TaAgCu2 (I4/mmm)

TaAgCu2 was built from TaNiCu2 (Pmmn) by replacing Ni by Co, then replacing Co by Ag.

Method
r2SCAN: meta-GGA DFT (VASP), gave the structure
PBEsol: plane-wave DFT (GPAW), relaxed for itself
SevenNet-0: machine-learned potential, relaxed for itself

Computing times, on virtual CPUs of a shared Intel Xeon server
Method | k-points | One run
r2SCAN (VASP) | 9×8×8 | not given
r2SCAN (GPAW) | 9×8×8 | 5.7 min on 8 CPUs
PBEsol (GPAW) | 9×8×8 | 2.5 min on 8 CPUs
v2-sregTM (VASP) | 9×8×8 | not given
SevenNet-0 | n/a | under 1 s on 1 CPU
One run is the wall time to compute the 8-atom cell from scratch, at fixed geometry with those k-points, plus any analysis of its bands, orbitals and charges, which differs between methods.

The cell's proportions changed by 36% as it relaxed. To within 0.02 Å, the relaxed crystal has the higher symmetry Fm-3m. In a test of crystals so near a higher symmetry, about one in twenty had stopped over 1 meV per atom short of its minimum. The density of states is a broadened average over interpolated bands, and can be 20% or more from the value at the Fermi level itself.

Properties
Property | Method and value
Formation energy (eV/atom) | r2SCAN gives 0.243, PBEsol gives 0.185, SevenNet-0 gives 0.169
Volume per atom (Å³) | r2SCAN gives 14.27, PBEsol gives 14.07, SevenNet-0 gives 14.45
Bulk modulus (GPa) | SevenNet-0 gives 171
Density of states within 0.4 eV of E_F (states/eV per atom) | r2SCAN gives 0.38, PBEsol gives 0.38

It has no band gap in r2SCAN, and the states at the Fermi level are mainly Ta d and Cu d. The force field EAM disagrees on the bulk modulus, giving 120 GPa.

Stability
At 0 K, SevenNet-0 finds no imaginary vibration in a supercell of 64 atoms. In r2SCAN it is unstable against its elements.

Structure
The crystal is tetragonal, I4/mmm (No. 139), with a = 4.323 Å, c = 6.109 Å. Its sites are Ag 2b (0, 0, 1/2); Cu 4d (0, 1/2, 1/4); Ta 2a (0, 0, 0).